Relaxed structures: Cd4HgSe2Te3

Hydrostatic pressure was applied to Cd4HgSe2Te3. The atoms and the lattice relaxed at each pressure.

Cd4HgSe2Te3 (R3m), relaxed in HSE06 (VASP):
{"group": "R3m", "cell": {"a": 4.526, "c": 55.414}, "sites": [["Cd", "3a", 0, 0, 0.1999], ["Cd", "3a", 0, 0, 0.4016], ["Cd", "3a", 0, 0, 0.6031], ["Cd", "3a", 0, 0, 0.9984], ["Hg", "3a", 0, 0, 0.7971], ["Se", "3a", 0, 0, 0.7487], ["Se", "3a", 0, 0, 0.9503], ["Te", "3a", 0, 0, 0.1488], ["Te", "3a", 0, 0, 0.3502], ["Te", "3a", 0, 0, 0.5518]]}

Cd4HgSe2Te3 (R3m), relaxed in PBEsol (VASP):
{"group": "R3m", "cell": {"a": 4.485, "c": 54.871}, "sites": [["Cd", "3a", 0, 0, 0.2], ["Cd", "3a", 0, 0, 0.4015], ["Cd", "3a", 0, 0, 0.6033], ["Cd", "3a", 0, 0, 0.9983], ["Hg", "3a", 0, 0, 0.797], ["Se", "3a", 0, 0, 0.7485], ["Se", "3a", 0, 0, 0.9503], ["Te", "3a", 0, 0, 0.149], ["Te", "3a", 0, 0, 0.3502], ["Te", "3a", 0, 0, 0.5519]]}

Cd4HgSe2Te3 (R3m), relaxed in r2SCAN (VASP):
{"group": "R3m", "cell": {"a": 4.525, "c": 55.359}, "sites": [["Cd", "3a", 0, 0, 0.0016], ["Cd", "3a", 0, 0, 0.3967], ["Cd", "3a", 0, 0, 0.5984], ["Cd", "3a", 0, 0, 0.8], ["Hg", "3a", 0, 0, 0.203], ["Se", "3a", 0, 0, 0.0497], ["Se", "3a", 0, 0, 0.2515], ["Te", "3a", 0, 0, 0.4481], ["Te", "3a", 0, 0, 0.6498], ["Te", "3a", 0, 0, 0.8511]]}

Cd4HgSe2Te3 (R3m), relaxed in GAM (VASP):
{"group": "R3m", "cell": {"a": 4.666, "c": 57.083}, "sites": [["Cd", "3a", 0, 0, 0.2003], ["Cd", "3a", 0, 0, 0.4012], ["Cd", "3a", 0, 0, 0.603], ["Cd", "3a", 0, 0, 0.9984], ["Hg", "3a", 0, 0, 0.7972], ["Se", "3a", 0, 0, 0.7486], ["Se", "3a", 0, 0, 0.9504], ["Te", "3a", 0, 0, 0.1491], ["Te", "3a", 0, 0, 0.3499], ["Te", "3a", 0, 0, 0.5518]]}

Cd4HgSe2Te3 (R3m), at 1 GPa, relaxed in HSE06 (VASP):
{"group": "R3m", "cell": {"a": 4.493, "c": 55.013}, "sites": [["Cd", "3a", 0, 0, 0.1999], ["Cd", "3a", 0, 0, 0.4017], ["Cd", "3a", 0, 0, 0.6032], ["Cd", "3a", 0, 0, 0.9984], ["Hg", "3a", 0, 0, 0.797], ["Se", "3a", 0, 0, 0.7486], ["Se", "3a", 0, 0, 0.9503], ["Te", "3a", 0, 0, 0.1488], ["Te", "3a", 0, 0, 0.3503], ["Te", "3a", 0, 0, 0.5519]]}

Cd4HgSe2Te3 (R3m), at 1 GPa, relaxed in PBEsol (VASP):
{"group": "R3m", "cell": {"a": 4.454, "c": 54.485}, "sites": [["Cd", "3a", 0, 0, 0.0017], ["Cd", "3a", 0, 0, 0.3966], ["Cd", "3a", 0, 0, 0.5984], ["Cd", "3a", 0, 0, 0.8], ["Hg", "3a", 0, 0, 0.2031], ["Se", "3a", 0, 0, 0.0498], ["Se", "3a", 0, 0, 0.2516], ["Te", "3a", 0, 0, 0.448], ["Te", "3a", 0, 0, 0.6498], ["Te", "3a", 0, 0, 0.851]]}

Cd4HgSe2Te3 (R3m), at 1 GPa, relaxed in r2SCAN (VASP):
{"group": "R3m", "cell": {"a": 4.494, "c": 54.961}, "sites": [["Cd", "3a", 0, 0, 0.0017], ["Cd", "3a", 0, 0, 0.3966], ["Cd", "3a", 0, 0, 0.5983], ["Cd", "3a", 0, 0, 0.8], ["Hg", "3a", 0, 0, 0.2031], ["Se", "3a", 0, 0, 0.0498], ["Se", "3a", 0, 0, 0.2516], ["Te", "3a", 0, 0, 0.448], ["Te", "3a", 0, 0, 0.6498], ["Te", "3a", 0, 0, 0.8511]]}

Cd4HgSe2Te3 (R3m), at 1 GPa, relaxed in GAM (VASP):
{"group": "R3m", "cell": {"a": 4.62, "c": 56.528}, "sites": [["Cd", "3a", 0, 0, 0.2003], ["Cd", "3a", 0, 0, 0.4013], ["Cd", "3a", 0, 0, 0.6031], ["Cd", "3a", 0, 0, 0.9985], ["Hg", "3a", 0, 0, 0.7971], ["Se", "3a", 0, 0, 0.7485], ["Se", "3a", 0, 0, 0.9504], ["Te", "3a", 0, 0, 0.1491], ["Te", "3a", 0, 0, 0.35], ["Te", "3a", 0, 0, 0.5519]]}

Cd4HgSe2Te3 (R3m), at 2 GPa, relaxed in HSE06 (VASP):
{"group": "R3m", "cell": {"a": 4.463, "c": 54.645}, "sites": [["Cd", "3a", 0, 0, 0.1999], ["Cd", "3a", 0, 0, 0.4017], ["Cd", "3a", 0, 0, 0.6033], ["Cd", "3a", 0, 0, 0.9983], ["Hg", "3a", 0, 0, 0.797], ["Se", "3a", 0, 0, 0.7485], ["Se", "3a", 0, 0, 0.9502], ["Te", "3a", 0, 0, 0.1488], ["Te", "3a", 0, 0, 0.3503], ["Te", "3a", 0, 0, 0.5519]]}

Cd4HgSe2Te3 (R3m), at 2 GPa, relaxed in PBEsol (VASP):
{"group": "R3m", "cell": {"a": 4.426, "c": 54.13}, "sites": [["Cd", "3a", 0, 0, 0.2], ["Cd", "3a", 0, 0, 0.4016], ["Cd", "3a", 0, 0, 0.6034], ["Cd", "3a", 0, 0, 0.9983], ["Hg", "3a", 0, 0, 0.7968], ["Se", "3a", 0, 0, 0.7483], ["Se", "3a", 0, 0, 0.9501], ["Te", "3a", 0, 0, 0.149], ["Te", "3a", 0, 0, 0.3503], ["Te", "3a", 0, 0, 0.5521]]}

Cd4HgSe2Te3 (R3m), at 2 GPa, relaxed in r2SCAN (VASP):
{"group": "R3m", "cell": {"a": 4.465, "c": 54.595}, "sites": [["Cd", "3a", 0, 0, 0.0017], ["Cd", "3a", 0, 0, 0.3966], ["Cd", "3a", 0, 0, 0.5983], ["Cd", "3a", 0, 0, 0.8], ["Hg", "3a", 0, 0, 0.2032], ["Se", "3a", 0, 0, 0.0498], ["Se", "3a", 0, 0, 0.2517], ["Te", "3a", 0, 0, 0.448], ["Te", "3a", 0, 0, 0.6497], ["Te", "3a", 0, 0, 0.8511]]}

Cd4HgSe2Te3 (R3m), at 2 GPa, relaxed in GAM (VASP):
{"group": "R3m", "cell": {"a": 4.58, "c": 56.028}, "sites": [["Cd", "3a", 0, 0, 0.2003], ["Cd", "3a", 0, 0, 0.4013], ["Cd", "3a", 0, 0, 0.6032], ["Cd", "3a", 0, 0, 0.9983], ["Hg", "3a", 0, 0, 0.7971], ["Se", "3a", 0, 0, 0.7484], ["Se", "3a", 0, 0, 0.9502], ["Te", "3a", 0, 0, 0.1492], ["Te", "3a", 0, 0, 0.35], ["Te", "3a", 0, 0, 0.5519]]}

Cd4HgSe2Te3 (R3m), at 4 GPa, relaxed in HSE06 (VASP):
{"group": "R3m", "cell": {"a": 4.412, "c": 53.992}, "sites": [["Cd", "3a", 0, 0, 0.0017], ["Cd", "3a", 0, 0, 0.3966], ["Cd", "3a", 0, 0, 0.5982], ["Cd", "3a", 0, 0, 0.8001], ["Hg", "3a", 0, 0, 0.2032], ["Se", "3a", 0, 0, 0.0499], ["Se", "3a", 0, 0, 0.2517], ["Te", "3a", 0, 0, 0.4479], ["Te", "3a", 0, 0, 0.6496], ["Te", "3a", 0, 0, 0.8511]]}

Cd4HgSe2Te3 (R3m), at 4 GPa, relaxed in PBEsol (VASP):
{"group": "R3m", "cell": {"a": 4.377, "c": 53.494}, "sites": [["Cd", "3a", 0, 0, 0.0018], ["Cd", "3a", 0, 0, 0.3964], ["Cd", "3a", 0, 0, 0.5983], ["Cd", "3a", 0, 0, 0.7999], ["Hg", "3a", 0, 0, 0.2033], ["Se", "3a", 0, 0, 0.05], ["Se", "3a", 0, 0, 0.2519], ["Te", "3a", 0, 0, 0.4478], ["Te", "3a", 0, 0, 0.6497], ["Te", "3a", 0, 0, 0.8509]]}

Cd4HgSe2Te3 (R3m), at 4 GPa, relaxed in r2SCAN (VASP):
{"group": "R3m", "cell": {"a": 4.414, "c": 53.942}, "sites": [["Cd", "3a", 0, 0, 0.0018], ["Cd", "3a", 0, 0, 0.3964], ["Cd", "3a", 0, 0, 0.5982], ["Cd", "3a", 0, 0, 0.8], ["Hg", "3a", 0, 0, 0.2033], ["Se", "3a", 0, 0, 0.05], ["Se", "3a", 0, 0, 0.2519], ["Te", "3a", 0, 0, 0.4478], ["Te", "3a", 0, 0, 0.6497], ["Te", "3a", 0, 0, 0.851]]}

Cd4HgSe2Te3 (R3m), at 4 GPa, relaxed in GAM (VASP):
{"group": "R3m", "cell": {"a": 4.513, "c": 55.187}, "sites": [["Cd", "3a", 0, 0, 0.0017], ["Cd", "3a", 0, 0, 0.3967], ["Cd", "3a", 0, 0, 0.5986], ["Cd", "3a", 0, 0, 0.7998], ["Hg", "3a", 0, 0, 0.203], ["Se", "3a", 0, 0, 0.0498], ["Se", "3a", 0, 0, 0.2517], ["Te", "3a", 0, 0, 0.4479], ["Te", "3a", 0, 0, 0.6499], ["Te", "3a", 0, 0, 0.8508]]}
